Relaxed structures: TaVO5

Films of TaVO5 with (100) faces were cut to different thicknesses. Each has the bulk's composition, and bare surfaces. Indices refer to the conventional cell of the ordered crystal (Pmn21). The in-plane lattice was held at the bulk's, and all atoms relaxed.

The (100) surface of TaVO5 (Pmn21), 3.8 Å film, relaxed in PBE:
14
Lattice="3.9806 0 0 0 12.4788 0 0 0 14.8782" pbc="T T F"
O 3.768 3.762 6.108
O 1.905 1.725 6.217
O 3.884 8.881 6.545
Ta 0.09 1.795 6.699
O 1.882 10.688 6.78
O 3.862 12.407 7.1
V 0.314 10.657 7.19
V 3.667 4.418 7.688
O 0.118 6.167 7.778
O 2.099 4.449 8.098
Ta 3.891 8.035 8.18
O 0.096 2.642 8.333
O 2.076 7.964 8.661
O 0.212 10.001 8.77

The (100) surface of TaVO5 (Pmn21), 5.6 Å film, relaxed in PBE:
21
Lattice="3.9806 0 0 0 12.4788 0 0 0 16.7564" pbc="T T F"
O 3.934 12.332 5.905
O 1.995 1.792 6.136
O 1.974 10.672 6.266
Ta 0.188 1.665 6.55
O 3.942 8.985 6.592
V 0.411 10.719 6.619
O 3.908 3.576 6.917
O 0.233 1.202 8.378
V 3.557 4.534 8.378
O 1.952 4.57 8.378
O 3.934 6.304 8.378
Ta 3.797 8.179 8.378
O 1.932 8.273 8.378
O 0.297 10.965 8.378
O 3.908 3.576 9.84
V 0.411 10.719 10.137
Ta 0.188 1.665 10.207
O 3.942 8.985 10.164
O 1.974 10.672 10.491
O 1.995 1.792 10.621
O 3.934 12.332 10.851

The (100) surface of TaVO5 (Pmn21), 7.5 Å film, relaxed in PBE:
28
Lattice="3.9806 0 0 0 12.4788 0 0 0 18.6346" pbc="T T F"
O 3.894 12.182 6.146
O 1.95 1.663 6.214
Ta 0.111 1.585 6.615
O 3.905 3.569 6.606
O 0.044 9.224 6.62
V 0.33 10.826 7.224
O 1.924 11.023 7.385
O 3.94 6.346 7.581
V 3.589 4.637 7.936
O 1.987 4.649 8.042
Ta 3.76 8.112 8.258
O 1.927 8.164 8.34
O 0.07 1.379 8.433
O 3.954 10.231 8.993
O 0.027 3.992 9.642
O 3.91 7.618 10.201
O 2.053 1.925 10.295
Ta 0.22 1.872 10.376
O 1.994 10.888 10.593
V 0.391 10.877 10.698
O 0.041 0.107 11.054
O 2.057 4.783 11.25
V 3.65 4.587 11.411
O 3.936 2.985 12.014
Ta 3.869 7.824 12.02
O 0.076 9.808 12.029
O 2.03 7.903 12.421
O 0.087 5.943 12.489

The (100) surface of TaVO5 (Pmn21), 9.4 Å film, relaxed in PBE:
35
Lattice="3.9806 0 0 0 12.4788 0 0 0 20.5127" pbc="T T F"
O 1.938 1.914 6.05
O 3.899 12.359 6.057
O 3.919 8.929 6.406
O 1.913 10.704 6.445
Ta 0.11 1.75 6.509
V 0.321 10.664 6.659
O 3.897 3.745 6.965
O 0.17 1.49 8.313
O 3.947 6.299 8.266
O 1.929 8.204 8.283
Ta 3.764 8.224 8.258
O 0.075 10.397 8.405
V 3.622 4.582 8.46
O 2.017 4.527 8.61
Ta 0.359 1.759 10.256
O 2.181 1.825 10.256
O 0.044 3.809 10.256
O 3.973 8.64 10.256
V 0.481 10.63 10.256
O 2.075 10.567 10.256
O 0.135 12.291 10.256
O 2.017 4.527 11.902
V 3.622 4.582 12.053
O 0.075 10.397 12.108
O 0.17 1.49 12.2
O 3.947 6.299 12.247
O 1.929 8.204 12.229
Ta 3.764 8.224 12.255
O 3.897 3.745 13.548
V 0.321 10.664 13.854
Ta 0.11 1.75 14.004
O 3.919 8.929 14.107
O 1.913 10.704 14.068
O 1.938 1.914 14.463
O 3.899 12.359 14.456
